Relaxed structures: GeBi3SbTe7

A uniaxial stress strained GeBi3SbTe7 along [11-20]. Positive strain is tensile. The atoms and the rest of the lattice relaxed, so that the only stress is the imposed one.

GeBi3SbTe7 (P3m1), -2.4% uniaxial strain along [11-20], relaxed in rev-vdW-DF2 (VASP):
{"group": "Cm", "cell": {"a": 7.604, "b": 4.263, "c": 24.154, "beta": 90.85}, "sites": [["Bi", "2a", 0.1669, 0.5, 0.4122], ["Bi", "2a", 0.3328, 0, 0.8465], ["Bi", "2a", 0.3332, 0, 0.5846], ["Ge", "2a", 0.4998, 0.5, 0.0032], ["Sb", "2a", 0.1669, 0.5, 0.1548], ["Te", "2a", 0.0001, 0, 0.4982], ["Te", "2a", 0.0009, 0, 0.2254], ["Te", "2a", 0.1661, 0.5, 0.9336], ["Te", "2a", 0.1668, 0.5, 0.6584], ["Te", "2a", 0.3334, 0, 0.3382], ["Te", "2a", 0.3338, 0, 0.0722], ["Te", "2a", 0.4992, 0.5, 0.7726]]}

GeBi3SbTe7 (P3m1), -1.2% uniaxial strain along [11-20], relaxed in rev-vdW-DF2 (VASP):
{"group": "Cm", "cell": {"a": 7.584, "b": 4.315, "c": 24.029, "beta": 90.43}, "sites": [["Bi", "2a", 0.1668, 0.5, 0.4121], ["Bi", "2a", 0.3329, 0, 0.8464], ["Bi", "2a", 0.3333, 0, 0.5847], ["Ge", "2a", 0.4999, 0.5, 0.0032], ["Sb", "2a", 0.1669, 0.5, 0.1549], ["Te", "2a", 0.0001, 0, 0.4982], ["Te", "2a", 0.0005, 0, 0.2256], ["Te", "2a", 0.1663, 0.5, 0.9335], ["Te", "2a", 0.1667, 0.5, 0.6585], ["Te", "2a", 0.3334, 0, 0.3381], ["Te", "2a", 0.3336, 0, 0.0723], ["Te", "2a", 0.4995, 0.5, 0.7725]]}

GeBi3SbTe7 (P3m1), +1.2% uniaxial strain along [11-20], relaxed in rev-vdW-DF2 (VASP):
{"group": "Cm", "cell": {"a": 7.545, "b": 4.42, "c": 23.782, "beta": 90.42}, "sites": [["Bi", "2a", 0.1661, 0.5, 0.846], ["Bi", "2a", 0.1667, 0.5, 0.5849], ["Bi", "2a", 0.3334, 0, 0.412], ["Ge", "2a", 0.4999, 0.5, 0.0031], ["Sb", "2a", 0.3336, 0, 0.1553], ["Te", "2a", 0.0001, 0, 0.4983], ["Te", "2a", 0.0005, 0, 0.226], ["Te", "2a", 0.1668, 0.5, 0.338], ["Te", "2a", 0.167, 0.5, 0.0724], ["Te", "2a", 0.333, 0, 0.9333], ["Te", "2a", 0.3334, 0, 0.6587], ["Te", "2a", 0.4995, 0.5, 0.7721]]}

GeBi3SbTe7 (P3m1), +2.4% uniaxial strain along [11-20], relaxed in rev-vdW-DF2 (VASP):
{"group": "Cm", "cell": {"a": 7.525, "b": 4.472, "c": 23.661, "beta": 90.85}, "sites": [["Bi", "2a", 0.1652, 0.5, 0.8458], ["Bi", "2a", 0.1672, 0.5, 0.585], ["Bi", "2a", 0.3339, 0, 0.4119], ["Ge", "2a", 0.4992, 0.5, 0.0031], ["Sb", "2a", 0.3336, 0, 0.1554], ["Te", "2a", 0.0006, 0, 0.4983], ["Te", "2a", 0.0009, 0, 0.2261], ["Te", "2a", 0.1671, 0.5, 0.0725], ["Te", "2a", 0.1672, 0.5, 0.338], ["Te", "2a", 0.3325, 0, 0.9332], ["Te", "2a", 0.3338, 0, 0.6587], ["Te", "2a", 0.4988, 0.5, 0.772]]}

GeBi3SbTe7 (P3m1), +2.4% uniaxial strain along [11-20], other dimensions held, relaxed in rev-vdW-DF2 (VASP):
{"group": "Cm", "cell": {"a": 7.564, "b": 4.472, "c": 23.905, "beta": 90.0}, "sites": [["Bi", "2a", 0.1642, 0.5, 0.4158], ["Bi", "2a", 0.1695, 0.5, 0.1532], ["Bi", "2a", 0.3344, 0, 0.5878], ["Ge", "2a", 0.5, 0.5, 0.9967], ["Sb", "2a", 0.3307, 0, 0.8452], ["Te", "2a", 0.0049, 0, 0.2262], ["Te", "2a", 0.1666, 0.5, 0.9277], ["Te", "2a", 0.17, 0.5, 0.6609], ["Te", "2a", 0.329, 0, 0.3429], ["Te", "2a", 0.3347, 0, 0.0663], ["Te", "2a", 0.4964, 0.5, 0.7753], ["Te", "2a", 0.4995, 0.5, 0.502]]}
